Computed properties of MgPdCuSi (F-43m)

The starting structure is a calculated one from the Open Quantum Materials Database.

Method
We optimised the atoms and lattice with plane-wave r2SCAN in VASP, keeping the symmetry. We then ran the hybrid HSE06 (VASP) on the result. For comparison we relaxed it with PBEsol (VASP).

Computing times, on virtual CPUs of a shared Intel Xeon server
Method | k-points | One run
r2SCAN (VASP) | 11×11×11 | not given
r2SCAN (GPAW) | 11×11×11 | 1.7 min on 2 CPUs
PBEsol (VASP) | 11×11×11 | not given
SCAN (GPAW) | 11×11×11 | 4.6 min on 2 CPUs
HSE06 (VASP) | 10×10×10 | not given
HSEsol (VASP) | 10×10×10 | not given
One run is the wall time to compute the 4-atom cell from scratch, at fixed geometry with those k-points, plus any analysis of its bands, orbitals and charges, which differs between methods. HSE06 (VASP) takes its exact exchange from every second k-point along each axis. HSEsol (VASP) takes its exact exchange from every second k-point along each axis.

HSE06 tends to make a metal's bands too wide and its moments too large, so a GGA is often nearer to measurement. The density of states is a broadened average over interpolated bands, and can be 20% or more from the value at the Fermi level itself.

Structure
The crystal is cubic (F-43m). Its primitive cell in JSON:
{"lattice_angstrom": [[0.0, 3.0224, 3.0224], [3.0224, 0.0, 3.0224], [3.0224, 3.0224, 0.0]], "species": ["Mg", "Si", "Cu", "Pd"], "fractional": [[0.0, 0.0, 0.0], [0.5, 0.5, 0.5], [0.25, 0.25, 0.25], [0.75, 0.75, 0.75]]}

Properties
Property | Method and value
Formation energy (eV/atom) | r2SCAN gives −0.339, PBEsol gives −0.383
Volume per atom (Å³) | r2SCAN gives 13.81, PBEsol gives 13.72
Bulk modulus (GPa) | PBEsol gives 132
Density of states at E_F (states/eV per atom) | r2SCAN gives 0.25, HSE06 gives 0.21, PBEsol gives 0.26
Shear modulus (GPa) | PBEsol gives 28
Debye temperature from elasticity (K) | PBEsol gives 288

It has no band gap in r2SCAN. It has none in HSE06 or HSEsol either. GAM in the program VASP disagrees on the shear modulus, giving 64 GPa. The machine-learned potential MACE-MPA-0 disagrees on the Debye temperature from elasticity, giving 154 K.

Stability
At 0 K, PBEsol finds no imaginary vibration at the zone centre, though the machine-learned potential MACE-MPA-0 finds it unstable, with imaginary vibration in a supercell of 32 atoms (down to 31i cm⁻¹).